Computed properties of Co3IrGe4 (C2/m)

Co3IrGe4 was built from Co3NiGe4 (C2/m; itself made from CoGe by substitution) by replacing Ni by Ir.

Method
The geometry is from r2SCAN (500 eV cutoff) under symmetry constraints. Values from the hybrid HSE06, PBEsol and the machine-learned potential SevenNet-0 follow a separate relaxation.

Computing times, on virtual CPUs of a shared AMD EPYC server
Method | k-points | One run
r2SCAN | 11×11×8 | 1.8 min on 2 CPUs
PBEsol | 11×11×8 | 1.8 min on 1 CPU
r2SCAN+rVV10 | 11×11×8 | 64 s on 2 CPUs
HSE06 | 9×9×7 | 54 s on 12 CPUs
HSE12s | 9×9×7 | 60 s on 12 CPUs
SevenNet-0 | n/a | under 1 s on 1 CPU
One run is the wall time to compute the 8-atom cell from scratch, at fixed geometry with those k-points, plus any analysis of its bands, orbitals and charges, which differs between methods.

The properties listed below are for a state with no moment on Co. HSE06 tends to make a metal's bands too wide and its moments too large, so a GGA is often nearer to measurement. The density of states is a broadened average over interpolated bands, and can be 20% or more from the value at the Fermi level itself.

Structure
data_Co3IrGe4
_symmetry_space_group_name_H-M 'C2/m'
_symmetry_Int_Tables_number 12
_cell_length_a 11.755
_cell_length_b 3.734
_cell_length_c 5.077
_cell_angle_alpha 90
_cell_angle_beta 98.79
_cell_angle_gamma 90
loop_
_atom_site_label
_atom_site_fract_x
_atom_site_fract_y
_atom_site_fract_z
Co1 0 0 0.5
Co2 0.1992 0 0.3327
Ir1 0 0 0
Ge1 0.8138 0 0.1855
Ge2 0.5772 0 0.3088

Properties
Property | r2SCAN | HSE06 | PBEsol | SevenNet-0
Formation energy (eV/atom) | −0.084 | −0.027 | −0.260 | −0.269
Volume per atom (Å³) | 13.76 | 13.65 | 13.59 | 13.97
Bulk modulus (GPa) | 160 | n/a | 161 | 118
Density of states at E_F (states/eV per atom) | 0.50 | 0.28 | 0.57 | n/a
Shear modulus (GPa) | 84 | n/a | 79 | 30
Debye temperature from elasticity (K) | 401 | n/a | 389 | 244

It has no band gap in r2SCAN, and the states at the Fermi level are mainly Co d. It has none in HSE06 or HSE12s either.

Stability
At 0 K, PBEsol finds no imaginary vibration at the zone centre, though SevenNet-0 finds it unstable, with imaginary vibration in a supercell of 64 atoms (down to 31i cm⁻¹).